Relaxed structures: Co6Pd

Films of Co6Pd with (11-20) faces were cut to different thicknesses. Each has the bulk's composition, and bare surfaces. Indices refer to the conventional cell of the ordered crystal (R-3m). On the cubic axes of the simpler crystal in which Co and Pd aren't told apart, (11-20) is of the type {110}. The in-plane lattice was held at the bulk's, and all atoms relaxed.

The (11-20) surface of Co6Pd (R-3m), 3.8 Å film, spin-polarized, relaxed in PBEsol:
21
Lattice="14.3041 0.0006 0 -0.4428 4.3356 0 0 0 15.5135" pbc="T T F"
Pd -0.221 2.168 6.347
Co 2.085 0.897 6.639
Co 11.776 3.439 6.639
Co 10.157 0.353 6.652
Co 7.994 1.565 6.655
Co 5.868 2.771 6.655
Co 3.704 3.983 6.652
Pd 0 0 7.757
Co 6.084 0.607 7.757
Co 12.053 1.264 7.757
Co 3.957 1.806 7.757
Co 9.904 2.531 7.757
Co 1.808 3.072 7.757
Co 7.777 3.73 7.757
Co 10.157 0.353 8.861
Co 2.085 0.897 8.874
Co 7.994 1.565 8.858
Co 5.868 2.771 8.858
Co 11.776 3.439 8.874
Co 3.704 3.983 8.861
Pd -0.221 2.168 9.167

The (11-20) surface of Co6Pd (R-3m), 3.8 Å film, spin-polarized, relaxed in r2SCAN:
21
Lattice="14.4535 -0.001 0 -0.4479 4.3858 0 0 0 15.5135" pbc="T T F"
Pd -0.224 2.193 6.319
Co 2.098 0.94 6.634
Co 11.907 3.445 6.634
Co 10.266 0.411 6.663
Co 8.077 1.588 6.661
Co 5.928 2.797 6.661
Co 3.74 3.973 6.663
Pd 0 0 7.757
Co 6.136 0.565 7.757
Co 12.22 1.284 7.757
Co 4.022 1.799 7.757
Co 9.984 2.586 7.757
Co 1.785 3.1 7.757
Co 7.869 3.82 7.757
Co 10.266 0.411 8.851
Co 2.098 0.94 8.879
Co 8.077 1.588 8.853
Co 5.928 2.797 8.853
Co 11.907 3.445 8.879
Co 3.74 3.973 8.851
Pd -0.224 2.193 9.194

The (11-20) surface of Co6Pd (R-3m), 5.0 Å film, spin-polarized, relaxed in PBEsol:
28
Lattice="14.3041 0.0006 0 -0.4428 4.3356 0 0 0 16.7702" pbc="T T F"
Pd -0.221 2.168 6.27
Co 10.129 0.345 6.716
Co 2.09 0.873 6.684
Co 7.998 1.569 6.716
Co 5.863 2.767 6.716
Co 11.771 3.463 6.684
Co 3.732 3.991 6.716
Pd 0 0 7.666
Co 6.094 0.604 7.718
Co 12.032 1.304 7.694
Co 3.941 1.819 7.728
Co 9.92 2.517 7.728
Co 1.829 3.033 7.694
Co 7.767 3.732 7.718
Co 10.142 0.349 9.042
Co 3.72 3.987 9.042
Co 2.05 0.865 9.077
Co 7.988 1.565 9.052
Pd -0.221 2.168 9.105
Co 5.873 2.772 9.052
Co 11.811 3.472 9.077
Co 6.085 0.599 10.054
Co 11.993 1.296 10.086
Co 3.953 1.824 10.054
Co 9.908 2.513 10.054
Co 1.869 3.041 10.086
Co 7.777 3.737 10.054
Pd 0 0 10.501

The (11-20) surface of Co6Pd (R-3m), 5.0 Å film, spin-polarized, relaxed in r2SCAN:
28
Lattice="14.4535 -0.001 0 -0.4479 4.3858 0 0 0 16.7702" pbc="T T F"
Pd -0.224 2.193 6.234
Co 10.237 0.416 6.717
Co 2.102 0.875 6.687
Co 8.082 1.578 6.731
Co 5.924 2.807 6.731
Co 11.903 3.51 6.687
Co 3.768 3.969 6.717
Pd 0 0 7.663
Co 6.136 0.619 7.702
Co 12.168 1.336 7.668
Co 3.997 1.788 7.73
Co 10.009 2.597 7.73
Co 1.838 3.049 7.668
Co 7.869 3.765 7.702
Co 10.233 0.404 9.04
Co 3.773 3.981 9.04
Co 2.062 0.856 9.102
Co 8.093 1.572 9.068
Pd -0.224 2.193 9.107
Co 5.912 2.812 9.068
Co 11.944 3.529 9.102
Co 6.147 0.614 10.04
Co 7.858 3.771 10.04
Co 12.127 1.317 10.083
Co 3.992 1.776 10.053
Co 10.013 2.609 10.053
Co 1.879 3.068 10.083
Pd 0 0 10.536

The (11-20) surface of Co6Pd (R-3m), 6.3 Å film, spin-polarized, relaxed in PBEsol:
35
Lattice="14.3041 0.0006 0 -0.4428 4.3356 0 0 0 18.027" pbc="T T F"
Pd -0.221 2.168 6.239
Co 10.119 0.332 6.697
Co 2.11 0.922 6.663
Co 7.988 1.558 6.707
Co 5.873 2.778 6.707
Co 11.752 3.415 6.663
Co 3.742 4.004 6.697
Pd 0 0 7.594
Co 12.017 1.256 7.719
Co 1.845 3.08 7.719
Co 6.086 0.611 7.758
Co 3.955 1.828 7.762
Co 9.906 2.509 7.762
Co 7.775 3.725 7.758
Co 10.161 0.35 9.013
Co 2.069 0.895 9.013
Co 7.987 1.562 9.013
Pd -0.221 2.168 9.013
Co 5.874 2.774 9.013
Co 11.792 3.441 9.013
Co 3.7 3.986 9.013
Co 6.086 0.611 10.269
Co 12.017 1.256 10.308
Co 3.955 1.828 10.265
Co 9.906 2.509 10.265
Co 1.845 3.08 10.308
Co 7.775 3.725 10.269
Pd 0 0 10.433
Co 10.119 0.332 11.33
Co 7.988 1.558 11.32
Co 5.873 2.778 11.32
Co 3.742 4.004 11.33
Co 2.11 0.922 11.364
Co 11.752 3.415 11.364
Pd -0.221 2.168 11.788

The (11-20) surface of Co6Pd (R-3m), 6.3 Å film, spin-polarized, relaxed in r2SCAN:
35
Lattice="14.4535 -0.001 0 -0.4479 4.3858 0 0 0 18.027" pbc="T T F"
Pd -0.224 2.193 6.208
Co 2.135 0.918 6.647
Co 11.87 3.467 6.647
Co 10.233 0.392 6.706
Co 8.072 1.58 6.721
Co 5.933 2.805 6.721
Co 3.772 3.992 6.706
Pd 0 0 7.583
Co 12.174 1.281 7.695
Co 1.831 3.104 7.695
Co 6.137 0.615 7.762
Co 3.99 1.826 7.774
Co 10.016 2.559 7.774
Co 7.869 3.77 7.762
Co 10.243 0.377 9.013
Co 2.1 0.87 9.013
Co 8.069 1.577 9.013
Pd -0.224 2.193 9.013
Co 5.936 2.808 9.013
Co 11.906 3.515 9.013
Co 3.762 4.008 9.013
Co 6.137 0.615 10.265
Co 12.174 1.281 10.332
Co 3.99 1.826 10.253
Co 10.016 2.559 10.253
Co 1.831 3.104 10.332
Co 7.869 3.77 10.265
Pd 0 0 10.444
Co 10.233 0.392 11.321
Co 8.072 1.58 11.306
Co 5.933 2.805 11.306
Co 3.772 3.992 11.321
Co 2.135 0.918 11.38
Co 11.87 3.467 11.38
Pd -0.224 2.193 11.819
